Relaxed structures: CdZnO2

The amount of In in strained CdZnO2 was varied, by putting it in place of one Cd atom in cells of 40 and 16 atoms. In each cell the atoms and the lattice normal to the strained plane relaxed.

CdZnO2 (Pmm2), under +1% of biaxial strain in the (100) plane (on the ordered crystal's own axes), relaxed in PBE:
{"group": "Pmm2", "cell": {"a": 3.368, "b": 3.458, "c": 5.018}, "sites": [["Cd", "1a", 0, 0, 0.0029], ["O", "1b", 0, 0.5, 0.2809], ["O", "1c", 0.5, 0, 0.7139], ["Zn", "1d", 0.5, 0.5, 0.5023]]}

In substituting for Cd in CdZnO2 (Pmm2), under +1% of biaxial strain in the (100) plane (on the ordered crystal's own axes), 10% In, relaxed in PBE:
{"group": "C2", "cell": {"a": 15.172, "b": 10.035, "c": 10.704, "beta": 134.03}, "sites": [["Cd", "2a", 0, 0.5014, 0], ["Cd", "4c", 0.0995, 0.501, 0.8009], ["Cd", "4c", 0.1024, 0.0026, 0.7974], ["Cd", "4c", 0.1959, 0.5001, 0.5939], ["Cd", "4c", 0.2015, 0.0017, 0.6018], ["In", "2a", 0, 0.0006, 0], ["O", "4c", 0.0479, 0.8663, 0.9031], ["O", "4c", 0.0497, 0.6428, 0.3982], ["O", "4c", 0.0498, 0.3551, 0.901], ["O", "4c", 0.0502, 0.1394, 0.4007], ["O", "4c", 0.1441, 0.1314, 0.1919], ["O", "4c", 0.1489, 0.6428, 0.1985], ["O", "4c", 0.1494, 0.3583, 0.6996], ["O", "4c", 0.1517, 0.8546, 0.7011], ["O", "4c", 0.248, 0.3558, 0.4962], ["O", "4c", 0.2483, 0.6418, 0.9998], ["Zn", "2b", 0, 0.251, 0.5], ["Zn", "2b", 0, 0.7511, 0.5], ["Zn", "4c", 0.0983, 0.2501, 0.2995], ["Zn", "4c", 0.1024, 0.7517, 0.3027], ["Zn", "4c", 0.1999, 0.2504, 0.098], ["Zn", "4c", 0.2016, 0.752, 0.1029]]}

In substituting for Cd in CdZnO2 (Pmm2), under +1% of biaxial strain in the (100) plane (on the ordered crystal's own axes), 25% In, relaxed in PBE:
16
Lattice="0 0 6.7762 6.9165 0 0 -3.4583 5.0177 3.3881" pbc="T T T"
O 0 1.38 1.642
O 3.458 1.439 1.704
O -1.79 3.661 3.388
O 1.79 3.661 3.388
In 3.458 5.016 3.388
O 0 1.38 5.134
O 3.458 1.439 5.072
Zn 1.752 2.5 5.099
Zn 5.164 2.5 5.099
Cd 3.458 0.014 6.776
O -1.721 3.594 6.776
O 1.721 3.594 6.776
Cd 0 5.003 6.776
Cd 3.458 4.978 6.776
Zn 1.752 2.5 8.454
Zn 5.164 2.5 8.454
